Relaxed structures: RuO2

Biaxial strain was applied to RuO2 in the (110) plane. Positive strain is tensile. The atoms and the rest of the lattice relaxed, so that the only stress is the imposed one.

RuO2 (P42/mnm), relaxed in MS1 (VASP):
{"group": "P4_2/mnm", "cell": {"a": 4.496, "c": 3.125}, "sites": [["O", "4f", 0.1951, 0.8049, 0.5], ["Ru", "2a", 0, 0, 0]]}

RuO2 (P42/mnm), -1.5% biaxial strain in the (110) plane, relaxed in r2SCAN (our DFT code):
{"group": "Cmmm", "cell": {"a": 6.241, "b": 6.385, "c": 3.06}, "sites": [["O", "4h", 0.195, 0, 0.5], ["O", "4i", 0, 0.3039, 0], ["Ru", "2a", 0, 0, 0], ["Ru", "2c", 0, 0.5, 0.5]]}

RuO2 (P42/mnm), -1.5% biaxial strain in the (110) plane, relaxed in PBEsol (our DFT code):
{"group": "Cmmm", "cell": {"a": 6.222, "b": 6.366, "c": 3.045}, "sites": [["O", "4h", 0.1944, 0, 0.5], ["O", "4i", 0, 0.3044, 0], ["Ru", "2a", 0, 0, 0], ["Ru", "2c", 0, 0.5, 0.5]]}

RuO2 (P42/mnm), -1.5% biaxial strain in the (110) plane, relaxed in MS1 (VASP):
{"group": "Cmmm", "cell": {"a": 6.263, "b": 6.405, "c": 3.079}, "sites": [["O", "4h", 0.1953, 0, 0.5], ["O", "4i", 0, 0.3036, 0], ["Ru", "2a", 0, 0, 0], ["Ru", "2c", 0, 0.5, 0.5]]}

RuO2 (P42/mnm), -1.5% biaxial strain in the (110) plane, relaxed in HSE06 (our DFT code):
{"group": "Cmmm", "cell": {"a": 6.195, "b": 6.335, "c": 3.049}, "sites": [["O", "4h", 0.1961, 0, 0.5], ["O", "4i", 0, 0.3026, 0], ["Ru", "2a", 0, 0, 0], ["Ru", "2c", 0, 0.5, 0.5]]}

RuO2 (P42/mnm), +1.5% biaxial strain in the (110) plane, relaxed in r2SCAN (our DFT code):
{"group": "Cmmm", "cell": {"a": 6.291, "b": 6.431, "c": 3.153}, "sites": [["O", "4g", 0.1934, 0.5, 0], ["O", "4j", 0, 0.1943, 0.5], ["Ru", "2a", 0, 0, 0], ["Ru", "2c", 0, 0.5, 0.5]]}

RuO2 (P42/mnm), +1.5% biaxial strain in the (110) plane, relaxed in PBEsol (our DFT code):
{"group": "Cmmm", "cell": {"a": 6.27, "b": 6.411, "c": 3.138}, "sites": [["O", "4g", 0.1925, 0.5, 0], ["O", "4j", 0, 0.1934, 0.5], ["Ru", "2a", 0, 0, 0], ["Ru", "2c", 0, 0.5, 0.5]]}

RuO2 (P42/mnm), +1.5% biaxial strain in the (110) plane, relaxed in MS1 (VASP):
{"group": "Cmmm", "cell": {"a": 6.316, "b": 6.454, "c": 3.172}, "sites": [["O", "4g", 0.1939, 0.5, 0], ["O", "4j", 0, 0.1949, 0.5], ["Ru", "2a", 0, 0, 0], ["Ru", "2c", 0, 0.5, 0.5]]}

RuO2 (P42/mnm), +1.5% biaxial strain in the (110) plane, relaxed in HSE06 (our DFT code):
{"group": "Cmmm", "cell": {"a": 6.249, "b": 6.383, "c": 3.142}, "sites": [["O", "4g", 0.1953, 0.5, 0], ["O", "4j", 0, 0.1968, 0.5], ["Ru", "2a", 0, 0, 0], ["Ru", "2c", 0, 0.5, 0.5]]}

RuO2 (P42/mnm), +3% biaxial strain in the (110) plane, relaxed in MS1 (VASP):
{"group": "Cmmm", "cell": {"a": 6.277, "b": 6.549, "c": 3.219}, "sites": [["O", "4g", 0.193, 0.5, 0], ["O", "4j", 0, 0.1948, 0.5], ["Ru", "2a", 0, 0, 0], ["Ru", "2c", 0, 0.5, 0.5]]}

RuO2 (P42/mnm), +3% biaxial strain in the (110) plane, relaxed in HSE06 (our DFT code):
{"group": "Cmmm", "cell": {"a": 6.212, "b": 6.478, "c": 3.189}, "sites": [["O", "4g", 0.1944, 0.5, 0], ["O", "4j", 0, 0.1975, 0.5], ["Ru", "2a", 0, 0, 0], ["Ru", "2c", 0, 0.5, 0.5]]}

RuO2 (P42/mnm), +3% biaxial strain in the (110) plane, other dimensions held, relaxed in MS1 (VASP):
{"group": "Cmmm", "cell": {"a": 6.358, "b": 6.549, "c": 3.219}, "sites": [["O", "4g", 0.1937, 0.5, 0], ["O", "4j", 0, 0.1948, 0.5], ["Ru", "2a", 0, 0, 0], ["Ru", "2c", 0, 0.5, 0.5]]}

RuO2 (P42/mnm), +3% biaxial strain in the (110) plane, other dimensions held, relaxed in HSE06 (our DFT code):
{"group": "Cmmm", "cell": {"a": 6.289, "b": 6.478, "c": 3.189}, "sites": [["O", "4g", 0.1955, 0.5, 0], ["O", "4j", 0, 0.1976, 0.5], ["Ru", "2a", 0, 0, 0], ["Ru", "2c", 0, 0.5, 0.5]]}
